Crystal record: PdCoB (Fmmm)

This crystal was modelled from FeCoB (Fmmm) by replacing Fe by Pd.

Method
GPAW relaxed the cell in PBE, with GPAW's PBE PAW data sets, plane waves to 650 eV, Gaussian smearing of 0.1 eV. A copy was also relaxed with the machine-learned potential PET-OMat-S and SCAN (VASP).

Computing times, on virtual CPUs of a shared server
Method | k-points | One run
PBE (GPAW) | 12×12×12 | 5.6 min on 8 CPUs
SCAN (VASP) | 12×12×12 | not given
PET-OMat-S | n/a | under 1 s on 1 CPU
One run is the wall time to compute the 6-atom cell from scratch, at fixed geometry with those k-points, plus any analysis of its bands, orbitals and charges, which differs between methods.

A machine-learned potential finds that this structure, once disturbed, distorts and gains at least 50 meV per atom. The density of states is a broadened average over interpolated bands, and can be 20% or more from the value at the Fermi level itself. Bulk PdCoB was computed with parallel spins. At its relaxed geometry under PBE, one antiparallel start ends about 80 meV per magnetic atom higher, and no other order was tried.

Properties
Property | PBE | PET-OMat-S | SCAN
Formation energy (eV/atom) | 0.011 | −0.012 | n/a
Spin moment per atom (μB) | 0.35 | n/a | 0.52
Volume per atom (Å³) | 10.52 | 10.47 | n/a
Density of states at E_F (states/eV per atom) | 0.89 | n/a | 0.34

It has no band gap in PBE, and the states at the Fermi level are mainly Co d and Pd d.

Stability
At 0 K, PET-OMat-S finds it unstable, with imaginary vibration at the zone centre (down to 170i cm⁻¹).

Structure
{"space_group": "Fmmm (No. 69)", "abc_angstrom": [4.636, 7.314, 7.444], "angles": [90, 90, 90], "sites": [["B", "8f", 0.25, 0.25, 0.25], ["Pd", "8h", 0, 0.1746, 0], ["Co", "8i", 0, 0, 0.3257]]}